Relaxed structures: Ba3In2O5F2

In Ba3In2O5F2, one In atom in 4 was replaced by Ti, Cd or Pb. All runs used one cell of 24 atoms, in which the atoms and the lattice relaxed.

Ba3In2O5F2 (I4/mmm), relaxed in PBEsol:
{"group": "I4/mmm", "cell": {"a": 4.186, "c": 22.542}, "sites": [["Ba", "2b", 0, 0, 0.5], ["Ba", "4e", 0, 0, 0.3234], ["F", "4e", 0, 0, 0.2048], ["In", "4e", 0, 0, 0.0924], ["O", "2a", 0, 0, 0], ["O", "8g", 0, 0.5, 0.1045]]}

Ti substituting for In in Ba3In2O5F2 (I4/mmm), 1 in 4, spin-polarized, relaxed in PBEsol:
24
Lattice="-4.1701 4.1701 0 -4.1707 -4.1707 0 2.0854 2.0854 11.2745" pbc="T T T"
Ba -2.085 -2.085 0.027
Ba -2.085 2.085 0.043
In 0 0 2.049
In -4.17 0 2.052
O -4.172 -2.077 2.287
O -6.247 -0.002 2.287
O -2.094 0.001 2.287
O -4.169 2.077 2.287
Ba -2.085 -2.085 3.956
Ba -2.085 2.085 3.981
F -4.17 0 4.707
F 0 0 4.703
F -2.085 -2.085 6.642
F -2.085 2.085 6.661
Ba -4.17 0 7.324
Ba 0 0 7.321
O -2.084 0.148 8.97
O -4.022 2.086 8.97
O -0.148 2.084 8.97
O -2.086 4.022 8.97
In -2.085 -2.085 9.168
Ti -2.085 2.085 9.289
O -2.085 2.085 11.119
O -2.085 -2.085 11.227

Cd substituting for In in Ba3In2O5F2 (I4/mmm), 1 in 4, spin-polarized, relaxed in PBEsol:
24
Lattice="-4.1691 4.1691 0 -4.1687 -4.1687 0 2.0843 2.0843 11.4136" pbc="T T T"
O -4.169 0 0.048
O 0 0 0.009
In -4.169 0 2.101
In 0 0 2.104
O -4.163 -2.09 2.407
O -6.259 0.006 2.407
O -2.079 -0.006 2.407
O -4.175 2.09 2.407
Ba -2.084 -2.084 4.049
Ba -2.085 2.085 4.037
F -4.169 0 4.682
F 0 0 4.698
F -2.084 -2.084 6.721
F -2.085 2.085 6.652
Ba -4.169 0 7.37
Ba 0 0 7.376
O -2.088 -0.031 9.032
O -4.2 2.081 9.032
O 0.031 2.088 9.032
O -2.081 4.2 9.032
In -2.084 -2.084 9.322
Cd -2.085 2.085 9.281
Ba -4.169 0 11.365
Ba 0 0 11.393

Pb substituting for In in Ba3In2O5F2 (I4/mmm), 1 in 4, spin-polarized, relaxed in PBEsol:
24
Lattice="-4.2453 4.2453 0 -4.2458 -4.2458 0 2.1229 2.1229 11.3712" pbc="T T T"
O -4.246 0 0.1
O 0 0 0.06
Ba -2.123 2.123 0.148
Ba -2.123 -2.123 0.16
In -4.246 0 2.19
In 0 0 2.15
O -4.245 -2.124 2.359
O -6.37 0.001 2.359
O -2.121 -0.001 2.359
O -4.246 2.124 2.359
Ba -2.123 -2.123 4.007
Ba -2.123 2.123 3.993
F -4.246 0 4.598
F 0 0 4.608
F -2.123 2.123 6.546
F -2.123 -2.123 6.558
Ba 0 0 7.35
Ba -4.246 0 7.352
O -2.124 -0.06 8.956
O -4.305 2.121 8.956
O 0.06 2.124 8.956
O -2.121 4.305 8.956
In -2.123 -2.123 9.328
Pb -2.123 2.123 9.304
